Relaxed structures: Hf4N3

The amount of Zr in Hf4N3 was varied, by putting it in place of one Hf atom (site 2 of 4) in cells of 28 and 7 atoms. In each cell the atoms and the lattice relaxed.

Hf4N3 (R3m), relaxed in r2SCAN (VASP):
{"group": "R3m", "cell": {"a": 3.176, "c": 31.586}, "sites": [["Hf", "3a", 0, 0, 0.2092], ["Hf", "3a", 0, 0, 0.3744], ["Hf", "3a", 0, 0, 0.625], ["Hf", "3a", 0, 0, 0.7936], ["N", "3a", 0, 0, 0.0857], ["N", "3a", 0, 0, 0.499], ["N", "3a", 0, 0, 0.9982]]}

Zr substituting for Hf (site 2 of 4) in Hf4N3 (R3m), 6.25% Zr, relaxed in PBE (VASP):
{"group": "R3m", "cell": {"a": 6.391, "c": 31.735}, "sites": [["Hf", "3a", 0, 0, 0.2097], ["Hf", "3a", 0, 0, 0.3746], ["Hf", "3a", 0, 0, 0.7936], ["Hf", "9b", 0.0004, 0.5002, 0.7936], ["Hf", "9b", 0.0004, 0.5002, 0.6258], ["Hf", "9b", 0.0012, 0.5006, 0.3744], ["Hf", "9b", 0.1676, 0.3353, 0.5417], ["N", "3a", 0, 0, 0.0853], ["N", "3a", 0, 0, 0.499], ["N", "3a", 0, 0, 0.9983], ["N", "9b", 0.0023, 0.5012, 0.9985], ["N", "9b", 0.1667, 0.3335, 0.4188], ["N", "9b", 0.1673, 0.3346, 0.8328], ["Zr", "3a", 0, 0, 0.6232]]}

Zr substituting for Hf (site 2 of 4) in Hf4N3 (R3m), 6.25% Zr, relaxed in r2SCAN (VASP):
{"group": "R3m", "cell": {"a": 6.36, "c": 31.614}, "sites": [["Hf", "3a", 0, 0, 0.2101], ["Hf", "3a", 0, 0, 0.3746], ["Hf", "3a", 0, 0, 0.7935], ["Hf", "9b", 0.0005, 0.5003, 0.7935], ["Hf", "9b", 0.0006, 0.5003, 0.626], ["Hf", "9b", 0.0018, 0.5009, 0.3744], ["Hf", "9b", 0.1677, 0.3355, 0.5418], ["N", "3a", 0, 0, 0.0857], ["N", "3a", 0, 0, 0.4983], ["N", "3a", 0, 0, 0.9983], ["N", "9b", 0.0001, 0.5001, 0.0858], ["N", "9b", 0.0024, 0.5012, 0.9985], ["N", "9b", 0.1673, 0.3346, 0.8324], ["Zr", "3a", 0, 0, 0.6223]]}

Zr substituting for Hf (site 2 of 4) in Hf4N3 (R3m), 25% Zr, relaxed in PBE (VASP) (doubtful):
7
Lattice="1.6014 2.7738 0 -1.6014 2.7738 0 0 -1.8492 10.6121" pbc="T T T"
Hf 0 1.849 1.31
N 0 0 2.724
Hf 0 3.698 4.038
N 0 1.849 5.274
Hf 0 0 6.622
Zr 0 1.849 9.291
N 0 3.698 10.59

Zr substituting for Hf (site 2 of 4) in Hf4N3 (R3m), 25% Zr, relaxed in r2SCAN (VASP):
7
Lattice="1.5948 2.7623 0 -1.5948 2.7623 0 0 -1.8415 10.5795" pbc="T T T"
Hf 0 1.842 1.307
N 0 0 2.727
Hf 0 3.683 4.022
N 0 1.842 5.242
Hf 0 0 6.606
Zr 0 1.842 9.255
N 0 3.683 10.566
